Computed properties of Sr4SeS3 (Cmmm)

Sr4SeS3 was derived from Ba4SeTe3 (Cmmm) by replacing Ba by Sr, then replacing Te by S.

Our DFT code relaxed the cell in HSE06, with our DFT code's soft PAW datasets, plane waves to 420 eV, Gaussian smearing of 0.02 eV. A copy was also relaxed with r2SCAN (our DFT code), the hybrid HISS+SOC (our DFT code) and LDA+SOC (our DFT code).

Computing times, on virtual CPUs of a shared AMD EPYC server
Method | k-points | One run
HSE06 (our DFT code) | 4×4×6 | 83 s on 2 CPUs
r2SCAN (our DFT code) | 4×4×6 | 45 s on 1 CPU
LDA+SOC (our DFT code) | 4×4×6 | 47 s on 1 CPU
r2SCAN+rVV10 (our DFT code) | 4×4×6 | 31 s on 1 CPU
TASK (VASP) | 4×4×6 | not given
HISS+SOC (our DFT code) | 2×2×4 | 2.6 min on 2 CPUs
HSE06+BSE (VASP) | 4×4×7 | not given
One run is the wall time to compute the 8-atom cell from scratch, at fixed geometry with those k-points, plus any analysis of its bands, orbitals and charges, which differs between methods. Semilocal runs correct the energies, forces and stresses of HISS+SOC (our DFT code) for a coarse k-mesh, and a single run's time leaves them out. The time of a method with +BSE in its name includes its semilocal bands and screening, but not the run whose gap it borrows.

The formation energy's elemental references include the S8 molecule. HISS is a doubly range-separated hybrid on PBE, with exact exchange only at middle range.

Property | HSE06 | r2SCAN | HISS+SOC | LDA+SOC
Band gap (eV) | 3.31 | 2.81 | 3.62 | 1.96
Formation energy (eV/atom) | −2.310 | −2.455 | n/a | −2.273
Volume per atom (Å³) | 28.30 | 28.40 | 28.12 | 26.45
Bulk modulus (GPa) | n/a | n/a | 52 | 56
Harmonic-mean hole mass (m_e) | n/a | 0.54 | 0.57 | 0.48
Shear modulus (GPa) | n/a | n/a | 34 | 36
Debye temperature from elasticity (K) | n/a | n/a | 323 | 325

In HSE06 the gap is direct. Excitons were added by the Bethe-Salpeter equation (HSE06+BSE, in VASP), on r2SCAN bands moved rigidly to the gap of HSE06. The equation's k-mesh and limited bands can put its refractive index 5% off, or 10% near the absorption edge. HSE06's gap is often 1 to 3 eV too narrow in a wide-gap crystal, and about 1 eV in a thin film, which puts the excitons too low by as much, and an index up to 15% too high. In HSE06+BSE, the mean refractive index at 589 nm is 2.39.

At 0 K, HSE06 finds no imaginary vibration at the zone centre.

The crystal is orthorhombic (Cmmm). Its primitive cell in fractional coordinates:
a, b, c = 7.465, 7.465, 4.309 Å; α, β, γ = 90°, 90°, 109.46°
Se 0 0 0.5
S 0.5 0.5 0.5
S 0 0.5 0
S 0.5 0 0
Sr 0.2556 0.2556 0
Sr 0.7444 0.7444 0
Sr 0.7473 0.2527 0.5
Sr 0.2527 0.7473 0.5